Crystal record: CeSnO3 (R3m)

CeSnO3 was modelled from CePbO3 (R3c; itself made from In2O3 by substitution) by replacing Pb by Sn.

We optimised the atoms and lattice with plane-wave PBEsol in VASP, keeping the symmetry.

Computing times, on virtual CPUs of a shared server
Method | k-points | One run
PBEsol (VASP) | 5×5×5 | 3.5 min on 2 CPUs
One run is the wall time to compute the 10-atom cell from scratch, at fixed geometry with those k-points, plus any analysis of its bands, orbitals and charges, which differs between methods.

data_CeSnO3
_symmetry_space_group_name_H-M 'R3m'
_symmetry_Int_Tables_number 160
_cell_length_a 6.268
_cell_length_b 6.268
_cell_length_c 7.561
_cell_angle_alpha 90
_cell_angle_beta 90
_cell_angle_gamma 120
loop_
_atom_site_label
_atom_site_fract_x
_atom_site_fract_y
_atom_site_fract_z
O1 0.0404 0.5202 0.1608
Ce1 0 0 0.7185
Sn1 0 0 0.2992

Ce has 6 O at 2.19 to 2.33 Å; Sn has 3 O at 2.17 Å.

Property | PBEsol
Band gap (eV) | 1.44
Formation energy (eV/atom) | −2.462
Volume per atom (Å³) | 17.15
Mean static permittivity | 24.1
Mean electronic permittivity | 6.70

In PBEsol the valence edge is mainly O p and Sn s; the conduction edge is mainly Ce f.

At 0 K, PBEsol finds no imaginary vibration at the zone centre.